Relaxed structures: RbMgBiCl6

One point defect at a time was put into RbMgBiCl6: Cl interstitial; Rb interstitial; Ar interstitial. The perfect cell has 27 atoms. Its lattice was held, and the atoms relaxed.

RbMgBiCl6 (P312), relaxed in LDA (SIESTA) (doubtful: it relaxed to a cell whose proportions differ from the given one's by over 8%):
{"group": "P312", "cell": {"a": 6.799, "c": 6.59}, "sites": [["Bi", "1d", "1/3", "2/3", 0.5], ["Cl", "6l", 0.3927, 0.0249, 0.2715], ["Mg", "1f", "2/3", "1/3", 0.5], ["Rb", "1a", 0, 0, 0]]}

A neutral Cl interstitial in RbMgBiCl6 (P312), 27-atom cell, spin-polarized, relaxed in r2SCAN (VASP):
{"group": "R32", "cell": {"a": 11.81, "c": 21.585}, "sites": [["Bi", "3a", 0, 0, 0], ["Bi", "6c", 0, 0, 0.3598], ["Cl", "3b", 0, 0, 0.5], ["Cl", "18f", 0.0662, 0.2122, 0.0741], ["Cl", "18f", 0.0787, 0.523, 0.0725], ["Cl", "18f", 0.0979, 0.211, 0.7161], ["Mg", "9d", 0, 0.3348, 0], ["Rb", "9e", 0, 0.6338, 0.5]]}

A neutral Cl interstitial in RbMgBiCl6 (P312), 27-atom cell, spin-polarized, relaxed in PBEsol (Quantum ESPRESSO):
{"group": "R32", "cell": {"a": 11.762, "c": 21.491}, "sites": [["Bi", "3a", 0, 0, 0], ["Bi", "6c", 0, 0, 0.3599], ["Cl", "3b", 0, 0, 0.5], ["Cl", "18f", 0.0668, 0.212, 0.0742], ["Cl", "18f", 0.0796, 0.5241, 0.0725], ["Cl", "18f", 0.0976, 0.2109, 0.7167], ["Mg", "9d", 0, 0.334, 0], ["Rb", "9e", 0, 0.6351, 0.5]]}

A neutral Cl interstitial in RbMgBiCl6 (P312), 27-atom cell, spin-polarized, relaxed in LDA (SIESTA) (doubtful: it relaxed to a cell whose proportions differ from the given one's by over 8%):
{"group": "R32", "cell": {"a": 11.776, "c": 19.769}, "sites": [["Bi", "3a", 0, 0, 0], ["Bi", "6c", 0, 0, 0.355], ["Cl", "3b", 0, 0, 0.5], ["Cl", "18f", 0.064, 0.2106, 0.0815], ["Cl", "18f", 0.081, 0.5224, 0.0745], ["Cl", "18f", 0.097, 0.2151, 0.7247], ["Mg", "9d", 0, 0.3297, 0], ["Rb", "9e", 0, 0.646, 0.5]]}

A neutral Ar interstitial in RbMgBiCl6 (P312), 27-atom cell, relaxed in r2SCAN (VASP):
28
Lattice="-3.4093 5.9051 7.195 -3.4093 -5.9051 7.195 6.8187 0 7.195" pbc="T T T"
Cl 4.353 0.169 5.115
Cl -2.04 -3.709 5.198
Rb -0.017 0.072 7.222
Ar -0.834 3.461 7.215
Rb -3.36 5.863 7.209
Cl 2.037 3.527 9.14
Cl 2.581 0.096 9.232
Cl -1.091 -2.211 9.316
Cl -4.195 0.197 9.299
Cl 2.117 -3.768 9.369
Cl -4.36 3.654 9.471
Cl -1.204 1.719 9.875
Mg 3.381 2.022 10.609
Bi -3.424 -1.954 10.706
Mg 0.036 -3.91 10.813
Bi 3.484 -1.919 10.813
Bi -0.001 3.926 10.92
Mg -3.383 1.926 11.016
Cl -2.007 -3.791 12.228
Cl 4.389 0.311 12.154
Cl 1.2 -2.179 12.256
Cl 1.477 2.182 12.327
Cl -2.751 0.009 12.485
Cl -2.202 3.606 12.502
Rb -0.02 -0.005 14.41
Cl 2.017 -3.701 16.319
Cl -4.291 0.166 16.592
Cl 0.881 -1.893 18.946

A neutral Ar interstitial in RbMgBiCl6 (P312), 27-atom cell, relaxed in PBEsol (Quantum ESPRESSO):
28
Lattice="-3.3954 5.8811 7.1637 -3.3954 -5.8811 7.1637 6.7909 0 7.1637" pbc="T T T"
Cl 4.326 0.165 5.102
Cl -2.031 -3.699 5.174
Rb -0.01 0.05 7.185
Ar -0.739 3.5 7.184
Rb -3.362 5.857 7.183
Cl 2.058 3.534 9.121
Cl 2.567 0.099 9.194
Cl -4.188 0.194 9.249
Cl 2.094 -3.753 9.314
Cl -1.095 -2.208 9.266
Cl -4.378 3.639 9.403
Cl -1.205 1.735 9.783
Mg 3.367 2.006 10.592
Bi -3.407 -1.947 10.667
Mg 0.034 -3.895 10.766
Bi 3.459 -1.918 10.766
Mg -3.375 1.921 10.94
Bi 0 3.913 10.864
Cl 4.353 0.279 12.128
Cl -2.014 -3.783 12.173
Cl 1.187 -2.182 12.218
Cl 1.464 2.166 12.283
Cl -2.706 0.024 12.411
Cl -2.203 3.599 12.423
Rb -0.011 -0.001 14.348
Cl 2.01 -3.698 16.272
Cl -4.288 0.156 16.523
Cl 0.895 -1.902 18.913
